Relaxed structures: AgGaOS

Films of AgGaOS were cut with (001) or (110) faces. Each has the bulk's composition, and bare surfaces. Indices refer to the conventional cell of the ordered crystal (P21/c). The in-plane lattice was held at the bulk's, and all atoms relaxed.

AgGaOS (P21/c), relaxed in r2SCAN:
{"group": "P2_1/c", "cell": {"a": 9.353, "b": 5.387, "c": 5.93, "beta": 100.5}, "sites": [["Ag", "4e", 0.4315, 0.7353, 0.6822], ["Ga", "4e", 0.101, 0.5856, 0.1928], ["O", "4e", 0.0421, 0.6696, 0.8781], ["S", "4e", 0.3121, 0.0604, 0.8699]]}

AgGaOS (P21/c), relaxed in HSE06:
{"group": "P2_1/c", "cell": {"a": 9.491, "b": 5.375, "c": 6.016, "beta": 102.27}, "sites": [["Ag", "4e", 0.4147, 0.7203, 0.6721], ["Ga", "4e", 0.0994, 0.5868, 0.1958], ["O", "4e", 0.0401, 0.6734, 0.8814], ["S", "4e", 0.3145, 0.0629, 0.8538]]}

The (001) surface of AgGaOS (P21/c), 11.6 Å film, relaxed in r2SCAN:
32
Lattice="9.3548 0 0 0 5.3837 0 0 0 23.2377" pbc="T T F"
S 3.644 0.815 6.076
O 1.065 2.513 6.69
Ag 5.536 5.037 6.863
S 7.241 3.425 7.304
Ga 0.024 3.76 7.293
Ga 2.008 1.235 7.521
Ag 4.595 2.349 7.662
O 0.829 5.192 8.092
O 1.917 1.654 9.443
Ag 7.126 4.763 9.386
S 4.475 3.815 9.594
Ga 0.67 0.337 9.906
Ag 6.105 2.25 10.522
Ga 2.65 2.985 10.498
S 8.159 0.917 10.936
O 1.385 4.351 10.926
S 4.983 0.551 12.302
O 2.402 2.501 12.311
Ga 1.138 3.867 12.739
Ag 7.037 4.602 12.716
Ga 3.118 1.131 13.332
S 8.668 3.036 13.644
O 1.87 5.198 13.795
Ag 6.016 2.088 13.851
O 2.959 1.659 15.145
Ag 8.548 4.503 15.576
Ga 1.78 0.233 15.716
Ga 3.764 3.091 15.944
S 5.902 3.427 15.933
Ag 7.607 1.815 16.375
O 2.723 4.338 16.547
S 0.144 0.653 17.161

The (110) surface of AgGaOS (P21/c), 9.2 Å film, relaxed in r2SCAN:
32
Lattice="5.932 -0.0112 0 -1.6883 10.6604 0 0 0 21.1332" pbc="T T F"
S 2.859 6.04 6.359
S 1.042 10.479 6.948
O 5.176 2.633 7.027
Ag 1.992 8.221 6.977
Ga 3.651 1.787 7.254
Ag 4.652 7.19 7.443
O 2.303 2.946 7.709
Ga 2.463 4.801 8.151
Ga 0.515 2.72 8.306
O 0.755 4.503 8.946
Ag 2.418 10.381 9.047
S 0.325 7.64 9.155
Ag -0.533 9.935 9.216
O 3.682 4.949 9.56
Ga -0.469 5.643 9.741
S -0.032 1.28 9.929
S 2.979 8.91 11.204
Ga 3.416 4.547 11.392
O -0.735 5.241 11.574
Ag 3.48 0.255 11.917
S 2.622 2.55 11.978
Ag -1.159 10.469 12.087
O 2.192 5.687 12.187
Ga 2.432 7.47 12.827
Ga 0.484 5.389 12.983
O 0.644 7.244 13.424
Ag 4.227 2.989 13.691
Ga -0.704 8.403 13.879
O 3.702 7.546 14.107
Ag 0.955 1.969 14.156
S 0.216 10.372 14.186
S 0.088 4.15 14.774

The (110) surface of AgGaOS (P21/c), 9.2 Å film, relaxed in PBEsol:
32
Lattice="5.9208 0 0 -1.6654 10.5323 0 0 0 21.1332" pbc="T T F"
S 2.982 6.014 6.385
O 5.14 2.59 7.037
S 1.101 10.242 7.042
Ga 3.637 1.714 7.354
Ag 1.827 7.845 7.408
Ag 4.617 7.223 7.591
O 2.271 2.889 7.735
Ga 2.494 4.747 8.136
Ga 0.475 2.715 8.334
O 0.757 4.52 8.91
Ag -0.528 10.135 8.982
Ag 2.417 10.244 9.149
S 0.211 7.733 9.334
O 3.69 4.877 9.566
Ga -0.476 5.63 9.737
S -0.167 1.352 10.014
S 3.128 8.724 11.12
Ga 3.436 4.446 11.396
O -0.73 5.199 11.568
S 2.749 2.343 11.799
Ag -1.122 10.364 11.985
O 2.203 5.556 12.223
Ag 1.823 10.474 12.151
Ga 2.485 7.361 12.799
Ga 0.466 5.329 12.997
O 0.69 7.187 13.399
Ag 4.264 2.854 13.542
Ag 1.134 2.231 13.725
Ga -0.676 8.362 13.779
O 3.741 7.486 14.097
S 0.194 10.367 14.091
S -0.022 4.062 14.748

The (110) surface of AgGaOS (P21/c), 9.2 Å film, relaxed in HSE06:
32
Lattice="6.0169 -0.0922 0 -1.858 10.7513 0 0 0 21.1332" pbc="T T F"
S 2.729 6.003 6.346
Ag 1.865 8.209 6.911
S 0.94 10.514 6.955
O 5.149 2.607 7.08
Ga 3.609 1.779 7.255
Ag 4.589 7.102 7.337
O 2.247 2.926 7.707
Ga 2.411 4.781 8.171
Ga 0.453 2.714 8.31
O 0.7 4.492 8.972
Ag 2.298 10.364 9.049
S 0.158 7.651 9.058
Ag -0.719 9.951 9.108
O 3.66 4.913 9.565
Ga -0.551 5.644 9.719
S -0.007 1.206 9.888
S 2.857 9.008 11.245
Ga 3.401 4.57 11.414
O -0.81 5.302 11.568
Ag 3.569 0.264 12.025
S 2.692 2.564 12.075
Ag -1.306 10.602 12.085
O 2.15 5.723 12.161
Ga 2.397 7.501 12.824
Ga 0.439 5.434 12.962
O 0.603 7.289 13.426
Ag 4.277 3.02 13.796
Ga -0.759 8.436 13.878
O 3.718 7.516 14.053
Ag 0.985 2.005 14.222
S 0.051 10.452 14.178
S 0.121 4.212 14.787
